Relaxed structures: FePtCu2

In FePtCu2, every Pt atom was replaced by Ni, Pd or Ag. Each began in the structure of FePtCu2, and the atoms and the lattice relaxed within its symmetry.

FePtCu2 (I-4m2), spin-polarized, relaxed in LDA (our DFT code):
{"group": "I-4m2", "cell": {"a": 3.648, "c": 7.227}, "sites": [["Cu", "2b", 0, 0, 0.5], ["Cu", "2c", 0, 0.5, 0.25], ["Fe", "2a", 0, 0, 0], ["Pt", "2d", 0, 0.5, 0.75]]}

FeNiCu2 (I-4m2), spin-polarized, relaxed in PBEsol (VASP):
{"group": "I-4m2", "cell": {"a": 3.552, "c": 7.04}, "sites": [["Cu", "2b", 0, 0, 0.5], ["Cu", "2c", 0, 0.5, 0.25], ["Fe", "2a", 0, 0, 0], ["Ni", "2d", 0, 0.5, 0.75]]}

FeNiCu2 (I-4m2), spin-polarized, relaxed in LDA (our DFT code):
{"group": "I-4m2", "cell": {"a": 3.505, "c": 6.94}, "sites": [["Cu", "2b", 0, 0, 0.5], ["Cu", "2c", 0, 0.5, 0.25], ["Fe", "2a", 0, 0, 0], ["Ni", "2d", 0, 0.5, 0.75]]}

FePdCu2 (I-4m2), spin-polarized, relaxed in LDA (our DFT code):
{"group": "I-4m2", "cell": {"a": 3.61, "c": 7.279}, "sites": [["Cu", "2b", 0, 0, 0.5], ["Cu", "2c", 0, 0.5, 0.25], ["Fe", "2a", 0, 0, 0], ["Pd", "2d", 0, 0.5, 0.75]]}

FePdCu2 (I-4m2), spin-polarized, relaxed in r2SCAN (our DFT code):
{"group": "I-4m2", "cell": {"a": 3.728, "c": 7.298}, "sites": [["Cu", "2b", 0, 0, 0.5], ["Cu", "2c", 0, 0.5, 0.25], ["Fe", "2a", 0, 0, 0], ["Pd", "2d", 0, 0.5, 0.75]]}

FeAgCu2 (I-4m2), spin-polarized, relaxed in LDA (our DFT code):
{"group": "I-4m2", "cell": {"a": 3.698, "c": 7.212}, "sites": [["Ag", "2d", 0, 0.5, 0.75], ["Cu", "2b", 0, 0, 0.5], ["Cu", "2c", 0, 0.5, 0.25], ["Fe", "2a", 0, 0, 0]]}

FeAgCu2 (I-4m2), spin-polarized, relaxed in r2SCAN (our DFT code):
{"group": "I-4m2", "cell": {"a": 3.736, "c": 7.623}, "sites": [["Ag", "2d", 0, 0.5, 0.75], ["Cu", "2b", 0, 0, 0.5], ["Cu", "2c", 0, 0.5, 0.25], ["Fe", "2a", 0, 0, 0]]}

FeNiCu2 (I-4m2), held on the lattice of FePtCu2, spin-polarized, relaxed in PBEsol (VASP):
{"group": "I-4m2", "cell": {"a": 3.693, "c": 7.299}, "sites": [["Cu", "2b", 0, 0, 0.5], ["Cu", "2c", 0, 0.5, 0.25], ["Fe", "2a", 0, 0, 0], ["Ni", "2d", 0, 0.5, 0.75]]}

FeNiCu2 (I-4m2), held on the lattice of FePtCu2, spin-polarized, relaxed in LDA (our DFT code):
{"group": "I-4m2", "cell": {"a": 3.648, "c": 7.228}, "sites": [["Cu", "2b", 0, 0, 0.5], ["Cu", "2c", 0, 0.5, 0.25], ["Fe", "2a", 0, 0, 0], ["Ni", "2d", 0, 0.5, 0.75]]}

FeNiCu2 (I-4m2), held on the lattice of FePtCu2, spin-polarized, relaxed in r2SCAN (our DFT code):
{"group": "I-4m2", "cell": {"a": 3.757, "c": 7.249}, "sites": [["Cu", "2b", 0, 0, 0.5], ["Cu", "2c", 0, 0.5, 0.25], ["Fe", "2a", 0, 0, 0], ["Ni", "2d", 0, 0.5, 0.75]]}
